Crystal record: RbCdInI6 (P312)

This crystal was built from RbCdInBr6 (P312) by replacing Br by I.

Method
The geometry is from r2SCAN (VASP, 450 eV cutoff) under symmetry constraints. Values from the hybrid HSE06 (VASP) and PBEsol (VASP) follow a separate relaxation.

Computing times, on virtual CPUs of a shared Intel Xeon server
Method | k-points | One run
r2SCAN (VASP) | 4×4×3 | 2.6 min on 2 CPUs
PBEsol (VASP) | 4×4×3 | 1.7 min on 1 CPU
LAK (VASP) | 4×4×3 | 9.4 min on 1 CPU
MGGAC (VASP) | 4×4×3 | 5.4 min on 1 CPU
DD-RSH-CAM (VASP) | 2×2×2 | 4 min on 2 CPUs
HSE06 (VASP) | 2×2×2 | 2.3 min on 12 CPUs
One run is the wall time to compute the 9-atom cell from scratch, at fixed geometry with those k-points, plus any analysis of its bands, orbitals and charges, which differs between methods. One run of DD-RSH-CAM (VASP) leaves out the run for its permittivity. Semilocal runs correct the energies, forces and stresses of HSE06 (VASP) for a coarse k-mesh, and a single run's time leaves them out.

Spin-orbit coupling is left out of the properties listed below, though the crystal holds I. The formation energy's elemental references include the I2 molecule. The HSE06 k-mesh is coarse, which can put its gap about 0.05 eV off.

Structure
Trigonal, P312 (No. 149), with a = 7.637 Å, c = 8.204 Å
I 6l (0.6381, 0.0063, 0.292)
Rb 1a (0, 0, 0)
Cd 1d (1/3, 2/3, 1/2)
In 1f (2/3, 1/3, 1/2)

Rb has 6 I at 3.67 Å; Cd has 6 I at 3.00 Å; In has 6 I at 2.94 Å.

Stability
At 0 K, PBEsol finds a vibration that is very soft or unstable.

Properties
Property | Method and value
Band gap (eV) | r2SCAN gives 2.15, HSE06 gives 2.72, PBEsol gives 1.76
Formation energy (eV/atom) | r2SCAN gives −1.045, HSE06 gives −0.938, PBEsol gives −0.916
Volume per atom (Å³) | r2SCAN gives 46.05, HSE06 gives 46.81, PBEsol gives 44.59
Bulk modulus (GPa) | r2SCAN gives 11, PBEsol gives 11
Harmonic-mean electron mass (m_e) | r2SCAN gives 0.670, HSE06 gives 0.587, PBEsol gives 0.520
Harmonic-mean hole mass (m_e) | r2SCAN gives 1.23, HSE06 gives 1.17, PBEsol gives 1.09

In r2SCAN the gap is nearly direct; the valence edge is mainly I p; the conduction edge is mainly In s and I p. MGGAC in the program VASP disagrees on the harmonic-mean electron mass, giving 1.019 m_e. The hybrid DD-RSH-CAM in the program VASP disagrees on the band gap, giving 3.60 eV.